Relaxed structures: Li2Ag2Cl3Br

Films of Li2Ag2Cl3Br with (11-20) faces were cut to different thicknesses. Each has the bulk's composition, and bare surfaces. The in-plane lattice was held at the bulk's, and all atoms relaxed.

The (11-20) surface of Li2Ag2Cl3Br (R3m), 3.8 Å film, relaxed in PBEsol (Quantum ESPRESSO):
16
Lattice="12.605 0.0022 0 -1.1393 6.4608 0 0 0 14.8936" pbc="T T F"
Br 4.178 4.161 6.071
Cl 7.29 1.549 6.242
Cl 11.042 0.949 6.327
Cl 0.405 4.796 6.261
Ag 9.021 2.732 7.358
Li -0.48 2.907 7.422
Ag 2.237 5.855 7.38
Li 5.298 6.132 7.416
Ag 2.807 2.625 7.514
Li 5.868 2.902 7.478
Ag 8.451 5.963 7.536
Li -1.049 6.138 7.471
Cl 0.974 1.565 8.632
Cl 10.472 4.179 8.567
Cl 6.72 4.779 8.651
Br 4.747 0.931 8.822

The (11-20) surface of Li2Ag2Cl3Br (R3m), 5.7 Å film, relaxed in PBEsol (Quantum ESPRESSO):
24
Lattice="12.605 0.0022 0 -1.1393 6.4608 0 0 0 16.7873" pbc="T T F"
Br 3.822 3.752 6.272
Cl 10.732 0.465 6.507
Ag 2.752 1.476 6.526
Cl 7.492 2.58 6.546
Cl 0.517 5.759 6.538
Ag 8.582 4.751 6.678
Li 6.688 0.448 6.809
Li -0.259 3.63 6.858
Li 12.363 0.003 8.394
Br 4.783 0.762 8.394
Ag 9.292 1.599 8.394
Cl 0.813 2.258 8.394
Li 5.538 3.302 8.394
Cl 10.624 3.98 8.394
Ag 2.393 4.709 8.394
Cl 6.537 5.526 8.394
Li -0.259 3.63 9.929
Li 6.688 0.448 9.979
Ag 8.582 4.751 10.11
Cl 7.492 2.58 10.241
Cl 0.517 5.759 10.249
Cl 10.732 0.465 10.28
Ag 2.752 1.476 10.261
Br 3.822 3.752 10.515

The (11-20) surface of Li2Ag2Cl3Br (R3m), 7.6 Å film, relaxed in PBEsol (Quantum ESPRESSO):
32
Lattice="12.605 0.0022 0 -1.1393 6.4608 0 0 0 18.6809" pbc="T T F"
Br 4.35 4.03 6.045
Cl 10.745 0.1 6.282
Cl 7.378 2.233 6.436
Cl 0.496 5.963 6.633
Ag 8.456 4.439 6.66
Li 5.318 6.429 6.979
Ag 2.844 2.08 7.058
Li -0.508 3.97 7.153
Ag 2.466 4.798 7.758
Ag 9.383 1.506 7.947
Li 12.39 0.236 8.072
Li 5.969 3.217 8.166
Cl 0.74 2.485 8.357
Cl 6.779 5.534 8.539
Br 4.603 0.773 8.57
Cl 10.315 3.911 8.618
Cl 10.885 0.681 10.063
Cl 7.349 2.303 10.142
Br 4.033 4.003 10.111
Cl 0.171 5.715 10.323
Li 5.399 6.447 10.515
Li 11.82 3.467 10.609
Ag 8.814 4.737 10.734
Ag 3.036 1.567 10.923
Li 0.061 0.74 11.528
Ag 2.275 5.31 11.623
Li 5.887 3.198 11.702
Ag 9.026 1.209 12.021
Cl 1.065 2.732 12.048
Cl 6.808 5.464 12.245
Cl 10.176 3.33 12.399
Br 4.92 0.799 12.636

The (11-20) surface of Li2Ag2Cl3Br (R3m), 9.5 Å film, relaxed in PBEsol (Quantum ESPRESSO):
40
Lattice="12.605 0.0022 0 -1.1393 6.4608 0 0 0 20.5746" pbc="T T F"
Br 3.486 3.669 5.642
Cl 7.179 2.63 5.676
Ag 8.326 4.646 6.32
Cl 10.001 0.577 6.362
Cl 0.554 5.871 6.741
Li -0.314 3.763 6.834
Li 7.732 0.717 6.881
Li 5.501 3.335 7.06
Ag 2.645 1.901 7.355
Ag 2.727 4.902 7.824
Cl 10.311 4.123 7.922
Br 4.998 0.975 8.258
Cl 0.394 2.221 8.424
Cl 6.353 5.187 8.352
Li 11.45 6.235 8.465
Ag 9.956 1.732 8.641
Ag 3.153 1.277 10.287
Cl 7.904 1.979 10.287
Li 0.828 3.576 10.287
Br 3.348 3.982 10.287
Ag 8.041 4.493 10.287
Cl 0.361 5.848 10.287
Li 5.405 6.402 10.287
Cl 9.667 6.421 10.287
Ag 9.956 1.732 11.933
Li 11.45 6.235 12.11
Cl 0.394 2.221 12.151
Cl 6.353 5.187 12.223
Br 4.998 0.975 12.316
Cl 10.311 4.123 12.653
Ag 2.727 4.902 12.75
Ag 2.645 1.901 13.22
Li 5.501 3.335 13.515
Li 7.732 0.717 13.694
Li -0.314 3.763 13.741
Cl 0.554 5.871 13.833
Cl 10.001 0.577 14.213
Ag 8.326 4.646 14.255
Cl 7.179 2.63 14.899
Br 3.486 3.669 14.933
